Relaxed structures: HfTi3O8

In HfTi3O8, every Hf atom was replaced by Ge or Zr. Each began in the structure of HfTi3O8, and the atoms and the lattice relaxed within its symmetry.

HfTi3O8 (Pmmm), unstable to distortion according to a learned potential, relaxed in PBEsol (VASP):
{"group": "Pmmm", "cell": {"a": 3.019, "b": 6.566, "c": 6.583}, "sites": [["Hf", "1h", 0.5, 0.5, 0.5], ["O", "2m", 0, 0.1945, 0], ["O", "2n", 0, 0.2941, 0.5], ["O", "2s", 0.5, 0, 0.3043], ["O", "2t", 0.5, 0.5, 0.1874], ["Ti", "1b", 0.5, 0, 0], ["Ti", "1c", 0, 0, 0.5], ["Ti", "1e", 0, 0.5, 0]]}

ZrTi3O8 (Pmmm), unstable to distortion according to a learned potential, relaxed in r2SCAN (VASP):
{"group": "Pmmm", "cell": {"a": 3.046, "b": 6.593, "c": 6.621}, "sites": [["O", "2m", 0, 0.1941, 0], ["O", "2n", 0, 0.2926, 0.5], ["O", "2s", 0.5, 0, 0.3045], ["O", "2t", 0.5, 0.5, 0.1856], ["Ti", "1b", 0.5, 0, 0], ["Ti", "1c", 0, 0, 0.5], ["Ti", "1e", 0, 0.5, 0], ["Zr", "1h", 0.5, 0.5, 0.5]]}

GeTi3O8 (Pmmm), held on the lattice of HfTi3O8, relaxed in r2SCAN (VASP):
{"group": "Pmmm", "cell": {"a": 3.033, "b": 6.573, "c": 6.596}, "sites": [["Ge", "1h", 0.5, 0.5, 0.5], ["O", "2m", 0, 0.1932, 0], ["O", "2n", 0, 0.3119, 0.5], ["O", "2s", 0.5, 0, 0.3075], ["O", "2t", 0.5, 0.5, 0.197], ["Ti", "1b", 0.5, 0, 0], ["Ti", "1c", 0, 0, 0.5], ["Ti", "1e", 0, 0.5, 0]]}

GeTi3O8 (Pmmm), held on the lattice of HfTi3O8, relaxed in PBEsol (VASP):
{"group": "Pmmm", "cell": {"a": 3.019, "b": 6.566, "c": 6.583}, "sites": [["Ge", "1h", 0.5, 0.5, 0.5], ["O", "2m", 0, 0.1931, 0], ["O", "2n", 0, 0.3109, 0.5], ["O", "2s", 0.5, 0, 0.3075], ["O", "2t", 0.5, 0.5, 0.196], ["Ti", "1b", 0.5, 0, 0], ["Ti", "1c", 0, 0, 0.5], ["Ti", "1e", 0, 0.5, 0]]}
